Relaxed structures: LaIr2Al2

Films of LaIr2Al2 with (100) faces were cut to different thicknesses. Each has the bulk's composition, and bare surfaces. Indices refer to the conventional cell of the ordered crystal (P4/nmm). The in-plane lattice was held at the bulk's, and all atoms relaxed.

LaIr2Al2 (P4/nmm), relaxed in PBEsol:
{"group": "P4/nmm", "origin": 2, "cell": {"a": 4.262, "c": 10.204}, "sites": [["Al", "2b", 0.25, 0.75, 0.5], ["Al", "2c", 0.25, 0.25, 0.1207], ["Ir", "2a", 0.25, 0.75, 0], ["Ir", "2c", 0.25, 0.25, 0.3671], ["La", "2c", 0.25, 0.25, 0.761]]}

LaIr2Al2 (P4/nmm), relaxed in r2SCAN+D3(BJ):
{"group": "P4/nmm", "origin": 2, "cell": {"a": 4.275, "c": 10.192}, "sites": [["Al", "2b", 0.25, 0.75, 0.5], ["Al", "2c", 0.25, 0.25, 0.1194], ["Ir", "2a", 0.25, 0.75, 0], ["Ir", "2c", 0.25, 0.25, 0.3676], ["La", "2c", 0.25, 0.25, 0.7605]]}

The (100) surface of LaIr2Al2 (P4/nmm), 6.4 Å film, relaxed in r2SCAN:
15
Lattice="4.296 0 0 0 10.2371 0 0 0 17.2624" pbc="T T F"
Al 0 1.221 6.223
Ir 2.148 0.065 6.608
Ir 0 3.712 6.551
La 0 8.018 6.569
Al 2.148 4.936 6.699
La 2.148 2.375 8.631
Al 0 5.034 8.631
Ir 2.148 6.523 8.631
Al 2.148 9.016 8.631
Ir 0 10.235 8.631
Al 2.148 4.936 10.563
Ir 2.148 0.065 10.655
Ir 0 3.712 10.711
La 0 8.018 10.693
Al 0 1.221 11.039

The (100) surface of LaIr2Al2 (P4/nmm), 6.4 Å film, relaxed in PBEsol:
15
Lattice="4.2624 0 0 0 10.2043 0 0 0 17.2624" pbc="T T F"
Al 0 1.217 6.223
Ir 2.131 0.049 6.621
Ir 0 3.685 6.577
La 0 8.01 6.587
Al 2.131 4.923 6.688
Ir 0 0.007 8.631
La 2.131 2.379 8.631
Al 0 5.037 8.631
Ir 2.131 6.504 8.631
Al 2.131 8.967 8.631
Ir 2.131 0.049 10.641
Al 2.131 4.923 10.574
Ir 0 3.685 10.685
La 0 8.01 10.676
Al 0 1.217 11.039

The (100) surface of LaIr2Al2 (P4/nmm), 6.4 Å film, relaxed in r2SCAN+D3(BJ):
15
Lattice="4.2752 0 0 0 10.1912 0 0 0 17.2624" pbc="T T F"
Al 0 1.215 6.216
Ir 0 3.697 6.549
Ir 2.138 0.053 6.599
La 0 7.976 6.558
Al 2.138 4.922 6.691
Ir 0 0.009 8.631
La 2.138 2.368 8.631
Al 0 5.011 8.631
Ir 2.138 6.495 8.631
Al 2.138 8.977 8.631
Al 2.138 4.922 10.572
Ir 2.138 0.053 10.663
Ir 0 3.697 10.713
La 0 7.976 10.705
Al 0 1.215 11.046

The (100) surface of LaIr2Al2 (P4/nmm), 8.5 Å film, relaxed in r2SCAN:
20
Lattice="4.296 0 0 0 10.2371 0 0 0 19.3936" pbc="T T F"
Al 0 1.159 6.294
Al 2.148 4.896 6.517
La 0 7.959 6.544
Ir 2.148 10.193 6.634
Ir 0 3.65 6.677
Ir 2.148 6.445 8.443
La 2.148 2.422 8.519
Ir 0 10.193 8.644
Al 0 5.066 8.716
Al 2.148 8.934 8.686
Ir 2.148 0.044 10.75
Al 0 1.303 10.707
Al 2.148 5.171 10.678
La 0 7.815 10.874
Ir 0 3.792 10.95
Ir 2.148 6.587 12.717
Ir 0 0.045 12.76
La 2.148 2.278 12.849
Al 0 5.342 12.877
Al 2.148 9.078 13.1

The (100) surface of LaIr2Al2 (P4/nmm), 8.5 Å film, relaxed in PBEsol:
20
Lattice="4.2624 0 0 0 10.2043 0 0 0 19.3936" pbc="T T F"
Al 0 1.12 6.3
Al 2.131 4.846 6.495
La 0 7.906 6.598
Ir 0 3.593 6.713
Ir 2.131 10.105 6.67
Ir 2.131 6.404 8.423
La 2.131 2.398 8.503
Al 0 5.039 8.731
Al 2.131 8.861 8.729
Ir 0 10.143 8.651
Ir 2.131 0.061 10.743
Al 0 1.343 10.664
Al 2.131 5.165 10.662
La 0 7.807 10.891
Ir 0 3.801 10.97
Ir 0 0.1 12.724
Ir 2.131 6.611 12.681
La 2.131 2.299 12.796
Al 0 5.359 12.898
Al 2.131 9.084 13.094

The (100) surface of LaIr2Al2 (P4/nmm), 8.5 Å film, relaxed in r2SCAN+D3(BJ):
20
Lattice="4.2752 0 0 0 10.1912 0 0 0 19.3936" pbc="T T F"
Al 0 1.157 6.286
Al 2.138 4.88 6.51
La 0 7.918 6.536
Ir 2.138 10.142 6.631
Ir 0 3.638 6.678
Ir 2.138 6.417 8.446
La 2.138 2.415 8.525
Ir 0 10.154 8.641
Al 0 5.043 8.72
Al 2.138 8.894 8.687
Al 0 1.297 10.706
Al 2.138 5.148 10.673
Ir 2.138 0.037 10.753
Ir 0 3.774 10.948
La 0 7.776 10.868
Ir 2.138 6.553 12.716
Ir 0 0.05 12.763
La 2.138 2.273 12.858
Al 0 5.311 12.884
Al 2.138 9.034 13.108

The (100) surface of LaIr2Al2 (P4/nmm), 10.7 Å film, relaxed in r2SCAN:
25
Lattice="4.296 0 0 0 10.2371 0 0 0 21.5249" pbc="T T F"
Al 0 1.191 6.256
La 0 8.063 6.532
Ir 2.148 0.01 6.624
Ir 0 3.687 6.65
Al 2.148 4.932 6.58
La 2.148 2.427 8.523
Ir 2.148 6.498 8.518
Al 0 5.127 8.638
Ir 0 10.233 8.639
Al 2.148 8.993 8.684
Ir 2.148 0.029 10.762
Al 0 1.265 10.762
Ir 0 3.785 10.762
Al 2.148 5.15 10.762
La 0 7.723 10.762
Al 2.148 8.993 12.841
Al 0 5.127 12.887
Ir 0 10.233 12.886
La 2.148 2.427 13.002
Ir 2.148 6.498 13.007
Ir 2.148 0.01 14.901
Ir 0 3.687 14.875
Al 2.148 4.932 14.945
La 0 8.063 14.993
Al 0 1.191 15.269

The (100) surface of LaIr2Al2 (P4/nmm), 10.7 Å film, relaxed in PBEsol:
25
Lattice="4.2624 0 0 0 10.2043 0 0 0 21.5249" pbc="T T F"
Al 0 1.18 6.279
Al 2.131 4.902 6.58
La 0 8.023 6.606
Ir 0 3.649 6.691
Ir 2.131 10.184 6.662
La 2.131 2.431 8.539
Ir 2.131 6.485 8.513
Ir 0 0.008 8.658
Al 0 5.122 8.653
Al 2.131 8.949 8.728
Ir 2.131 0.058 10.762
Al 0 1.306 10.762
Ir 0 3.793 10.762
Al 2.131 5.158 10.762
La 0 7.704 10.762
Al 2.131 8.949 12.797
Ir 0 0.008 12.867
Al 0 5.122 12.872
La 2.131 2.431 12.985
Ir 2.131 6.485 13.012
Ir 0 3.649 14.834
Al 2.131 4.902 14.945
La 0 8.023 14.919
Ir 2.131 10.184 14.862
Al 0 1.18 15.246

The (100) surface of LaIr2Al2 (P4/nmm), 10.7 Å film, relaxed in r2SCAN+D3(BJ):
25
Lattice="4.2752 0 0 0 10.1912 0 0 0 21.5249" pbc="T T F"
Al 0 1.187 6.253
La 0 8.016 6.53
Ir 2.138 0.001 6.623
Al 2.138 4.918 6.58
Ir 0 3.672 6.656
La 2.138 2.421 8.533
Ir 2.138 6.469 8.526
Ir 0 0.001 8.641
Al 0 5.104 8.646
Al 2.138 8.951 8.687
Ir 2.138 0.028 10.762
Al 0 1.261 10.762
Ir 0 3.765 10.762
Al 2.138 5.129 10.762
La 0 7.689 10.762
Al 2.138 8.951 12.838
Ir 0 0.001 12.883
Al 0 5.104 12.878
La 2.138 2.421 12.992
Ir 2.138 6.469 12.999
Ir 2.138 0.001 14.902
Ir 0 3.672 14.869
Al 2.138 4.918 14.944
La 0 8.016 14.995
Al 0 1.187 15.272

The (100) surface of LaIr2Al2 (P4/nmm), 12.8 Å film, relaxed in r2SCAN:
30
Lattice="4.296 0 0 0 10.2371 0 0 0 23.6561" pbc="T T F"
Al 0 1.117 6.247
La 0 7.986 6.533
Ir 0 3.622 6.629
Al 2.148 4.865 6.569
Ir 2.148 10.184 6.609
La 2.148 2.355 8.509
Ir 2.148 6.457 8.48
Al 0 5.055 8.629
Ir 0 10.197 8.641
Al 2.148 8.966 8.682
Al 2.148 5.109 10.642
Ir 2.148 0.004 10.775
Al 0 1.253 10.769
Ir 0 3.787 10.845
La 0 7.723 10.759
Ir 2.148 6.45 12.811
La 2.148 2.514 12.897
Al 2.148 8.984 12.887
Ir 0 10.233 12.881
Al 0 5.128 13.014
Ir 2.148 0.04 15.015
Al 0 1.271 14.974
Al 2.148 5.182 15.027
La 0 7.882 15.148
Ir 0 3.781 15.176
Ir 0 0.053 17.047
Ir 2.148 6.615 17.027
La 2.148 2.251 17.123
Al 0 5.372 17.087
Al 2.148 9.12 17.409

The (100) surface of LaIr2Al2 (P4/nmm), 12.8 Å film, relaxed in PBEsol:
30
Lattice="4.2624 0 0 0 10.2043 0 0 0 23.6561" pbc="T T F"
Al 0 1.08 6.284
Al 2.131 4.809 6.564
La 0 7.926 6.608
Ir 0 3.558 6.681
Ir 2.131 10.093 6.663
La 2.131 2.332 8.529
Ir 2.131 6.418 8.467
Al 0 5.03 8.652
Al 2.131 8.891 8.742
Ir 0 10.146 8.673
Al 2.131 5.098 10.64
Ir 2.131 0.005 10.791
Al 0 1.271 10.77
La 0 7.684 10.79
Ir 0 3.775 10.857
Ir 2.131 6.429 12.799
La 2.131 2.521 12.866
Al 2.131 8.933 12.886
Ir 0 10.199 12.865
Al 0 5.106 13.016
Al 0 1.313 14.914
Ir 2.131 0.059 14.983
Al 2.131 5.175 15.004
La 0 7.872 15.127
Ir 0 3.786 15.189
Ir 0 0.111 16.993
La 2.131 2.278 17.048
Ir 2.131 6.646 16.975
Al 0 5.395 17.092
Al 2.131 9.124 17.373

The (100) surface of LaIr2Al2 (P4/nmm), 12.8 Å film, relaxed in r2SCAN+D3(BJ):
30
Lattice="4.2752 0 0 0 10.1912 0 0 0 23.6561" pbc="T T F"
Al 0 1.116 6.253
La 0 7.936 6.54
Ir 0 3.609 6.637
Al 2.138 4.851 6.571
Ir 2.138 10.13 6.614
La 2.138 2.354 8.524
Ir 2.138 6.43 8.489
Al 0 5.032 8.641
Ir 0 10.159 8.649
Al 2.138 8.925 8.691
Al 2.138 5.088 10.644
Ir 2.138 0.005 10.779
Al 0 1.254 10.772
Ir 0 3.771 10.85
La 0 7.686 10.762
Ir 2.138 6.42 12.806
La 2.138 2.505 12.894
Al 2.138 8.937 12.884
Ir 0 10.186 12.877
Al 0 5.104 13.012
Ir 2.138 0.033 15.007
Al 0 1.266 14.965
Al 2.138 5.16 15.015
La 0 7.838 15.132
Ir 0 3.762 15.167
Ir 0 0.061 17.042
Ir 2.138 6.582 17.019
La 2.138 2.255 17.116
Al 0 5.34 17.085
Al 2.138 9.075 17.403
